Relaxed structures: ZnTe

The amount of Bi in ZnTe was varied, by putting it in place of one Te atom in cells of 24 and 12 atoms. In each cell the atoms and the lattice relaxed.

Bi substituting for Te in ZnTe (P6222), 8.33% Bi, relaxed in PBEsol (GPAW):
{"group": "C222", "cell": {"a": 8.54, "b": 14.844, "c": 9.498}, "sites": [["Bi", "2c", 0, 0.5, 0.5], ["Te", "2d", 0, 0, 0.5], ["Te", "4k", 0.25, 0.25, 0.4994], ["Te", "8l", 0.1224, 0.1262, 0.1651], ["Te", "8l", 0.1228, 0.3752, 0.8329], ["Zn", "2a", 0, 0, 0], ["Zn", "2b", 0, 0.5, 0], ["Zn", "4k", 0.25, 0.25, 0.9972], ["Zn", "8l", 0.1277, 0.1249, 0.6661], ["Zn", "8l", 0.1318, 0.3775, 0.3339]]}

Bi substituting for Te in ZnTe (P6222), 16.7% Bi, relaxed in PBEsol (GPAW):
12
Lattice="4.2359 -0.0081 0 -2.125 3.6644 0 0 0 19.5154" pbc="T T T"
Te 2.118 -0.004 1.509
Zn -1.062 1.832 3.125
Bi 1.055 1.828 4.879
Zn 2.118 -0.004 6.633
Te -1.062 1.832 8.249
Zn 1.055 1.828 9.843
Te 2.118 -0.004 11.443
Zn -1.062 1.832 13.04
Te 1.055 1.828 14.637
Zn 2.118 -0.004 16.233
Te -1.062 1.832 17.831
Zn 1.055 1.828 19.431
